Trigonal InHfZr3AlN2 from first principles

This crystal was built from ScTi4AlN2 (P-6m2; itself made from Ti2AlN by substitution) by replacing Ti by Hf, then replacing 75% of the Hf by Zr in an ordered pattern, then replacing Sc by In.

Method
The geometry is from PBEsol (VASP, 520 eV cutoff) under symmetry constraints. Values from the machine-learned potential SevenNet-0 follow a separate relaxation.

Computing times, on virtual CPUs of a shared server
Method | k-points | One run
PBEsol (VASP) | 13×13×3 | 2.3 min on 2 CPUs
SevenNet-0 | n/a | under 1 s on 1 CPU
One run is the wall time to compute the 8-atom cell from scratch, at fixed geometry with those k-points, plus any analysis of its bands, orbitals and charges, which differs between methods.

The density of states is a broadened average over interpolated bands, and can be 20% or more from the value at the Fermi level itself.

Structure
{"space_group": "P3m1 (No. 156)", "abc_angstrom": [3.229, 3.229, 14.527], "angles": [90, 90, 120], "sites": [["N", "1c", 0.6667, 0.3333, 0.7441], ["N", "1c", 0.6667, 0.3333, 0.259], ["Al", "1a", 0, 0, 0.4982], ["In", "1b", 0.3333, 0.6667, 0.0003], ["Zr", "1a", 0, 0, 0.83], ["Hf", "1b", 0.3333, 0.6667, 0.3414], ["Zr", "1b", 0.3333, 0.6667, 0.6567], ["Zr", "1a", 0, 0, 0.1704]]}

Properties
Method | Formation energy (eV/atom) | Volume per atom (Å³) | Bulk modulus (GPa) | Density of states at E_F (states/eV per atom)
PBEsol | −1.226 | 16.39 | n/a | 0.37
SevenNet-0 | −1.101 | 17.02 | 138 | n/a

It has no band gap in PBEsol, and the states at the Fermi level are mainly Zr d.

Stability
At 0 K, SevenNet-0 finds it unstable, with imaginary vibration in a supercell of 32 atoms (down to 33i cm⁻¹).